Cubic Ti4N from first principles

Ti4N was modelled from Zr4N (Pm-3m) by replacing Zr by Ti.

Method
Our DFT code relaxed the cell in r2SCAN, with our DFT code's soft PAW datasets, plane waves to 500 eV, Gaussian smearing of 0.1 eV. A copy was also relaxed with PBEsol (our DFT code).

Computing times, on virtual CPUs of a shared AMD EPYC server
Method | k-points | One run
r2SCAN (our DFT code) | 8×8×8 | 16 s on 1 CPU
r2SCAN (VASP) | 8×8×8 | not given
PBEsol (our DFT code) | 8×8×8 | 7.1 s on 1 CPU
r2SCAN+SOC (VASP) | 8×8×8 | not given
SCAN (VASP) | 8×8×8 | not given
TM (VASP) | 8×8×8 | not given
HSE06 (our DFT code) | 7×7×7 | 38 s on 2 CPUs
PBEsol+DMFT (w2dynamics) | 16×16×16 | not given
One run is the wall time to compute the 5-atom cell from scratch, at fixed geometry with those k-points, plus any analysis of its bands, orbitals and charges, which differs between methods. DMFT's k-points and times are for primitive cells, which can have fewer atoms, and one run covers its bands and all the iterations of its loop.

The plasma energy is the unscreened one, from the bands' slopes on the Fermi surface, which was sampled on a fine grid of its own, and not on the k-mesh. It is not the plasmon's energy, which is shifted by transitions between bands. Among metals that have been measured, Drude fits to optical data mostly come within 10% of such values for simple and noble metals. They are up to about 40% lower for transition metals and their compounds, and lower still for strongly correlated ones. The product ρλ of resistivity and mean free path follows from the Fermi surface alone, which was sampled on a fine grid of its own, and not on the k-mesh. It assumes one mean free path λ for all electrons, and gives neither ρ nor λ by itself. The smaller it is, the less resistivity a thin film's or wire's surfaces add. As a guide to real films it is rough: among metals that have been measured, fits to resistivity against thickness match it for some, and are larger for most, at times tenfold.

Structure
data_Ti4N
_symmetry_space_group_name_H-M 'Pm-3m'
_symmetry_Int_Tables_number 221
_cell_length_a 4.158
_cell_length_b 4.158
_cell_length_c 4.158
_cell_angle_alpha 90
_cell_angle_beta 90
_cell_angle_gamma 90
loop_
_atom_site_label
_atom_site_fract_x
_atom_site_fract_y
_atom_site_fract_z
N1 0.5 0.5 0.5
Ti1 0 0 0
Ti2 0 0.5 0.5

Stability
At 0 K, PBEsol finds an imaginary vibration in a supercell of 1080 atoms, which may only come from too few k-points, though local-orbital PBEsol in the program CP2K finds no imaginary vibration at the zone centre.

Properties
Method | Formation energy (eV/atom) | Volume per atom (Å³) | Drude plasma energy (mean over directions), in eV | Resistivity times mean free path, ρλ (mean over directions), in 10⁻¹⁶ Ω m²
r2SCAN | −0.826 | 14.38 | 3.52 | 11.3
PBEsol | −0.827 | 13.99 | 3.81 | 10.1

It has no band gap in r2SCAN, and the states at the Fermi level are mainly Ti d. It has none in HSE06 either. Dynamical mean-field theory (PBEsol+DMFT in w2dynamics; U = 4.6 eV and J = 0.57 eV on Ti d; a static U of 6 eV on N p) describes the paramagnet at 600 K. Such results depend on U and J, and some true Mott insulators stay metals. The paramagnet is a Fermi liquid. It has a mass enhancement of 1.3 and no large unscreened d moment.